FePt2Ga (I4/mmm)

The starting structure is a calculated one from the Alexandria database (agm002212100).

Method
Structure relaxed by PBEsol in the program VASP. Also run on that structure: OFR2 (VASP). Relaxed separately: the machine-learned potential PET-OMat-S.

Computing times, on virtual CPUs of a shared Intel Xeon server
Method | k-points | One run
PBEsol (VASP) | 14×14×14 | not given
OFR2 (VASP) | 14×14×14 | not given
r2SCAN (GPAW) | 14×14×14 | 4.7 min on 8 CPUs
PET-OMat-S | n/a | under 1 s on 1 CPU
PBEsol+DMFT (w2dynamics) | 16×16×16 | not given
One run is the wall time to compute the 4-atom cell from scratch, at fixed geometry with those k-points, plus any analysis of its bands, orbitals and charges, which differs between methods. DMFT's k-points and times are for primitive cells, which can have fewer atoms, and one run covers its bands and all the iterations of its loop.

The anisotropy is the energy with the spins across an axis, as a mean over such directions, less that with them along it. Here that axis is the crystal's main axis of symmetry. It is the spin-orbit part alone, with no dipolar or shape energy, for a perfectly ordered crystal at 0 K, from the magnetic force theorem on a finer k-mesh than the one listed (in the first method, 22×22×22). In tests on 17 metals, PBEsol gave the measured sign for 16, but came within a factor of two for only 10. OFR2 is an orbital-free form of r2SCAN, made for metals, which takes the density's Laplacian in place of the kinetic energy density. Bulk FePt2Ga was computed with parallel spins. At its relaxed geometry under PBEsol, the lower of two antiparallel starts ends about 55 meV per magnetic atom higher, and no other order was tried.

Structure
{"space_group": "I4/mmm (No. 139)", "abc_angstrom": [3.9, 3.9, 7.326], "angles": [90, 90, 90], "sites": [["Fe", "2a", 0, 0, 0], ["Ga", "2b", 0, 0, 0.5], ["Pt", "4d", 0, 0.5, 0.25]]}

Properties
Property | PBEsol | PET-OMat-S | OFR2
Formation energy (eV/atom) | −0.394 | −0.392 | n/a
Spin moment per atom (μB) | 0.82 | n/a | 0.83
Volume per atom (Å³) | 13.93 | 14.50 | n/a
Magnetocrystalline anisotropy (positive for an easy axis), in meV/atom | −0.653 | n/a | n/a

It has no band gap in PBEsol, and the states at the Fermi level are mainly Fe d and Pt d. Dynamical mean-field theory (PBEsol+DMFT in w2dynamics; U = 6.6 eV and J = 0.82 eV on Fe d) describes the paramagnet at 600 K. Such results depend on U and J. The paramagnet is a bad metal, in which d electrons of Fe scatter too strongly to form quasiparticles, so it has no mass enhancement. It has unscreened d moments of up to 2.7 μB.

Stability
At 0 K, PBEsol finds no imaginary vibration at the zone centre.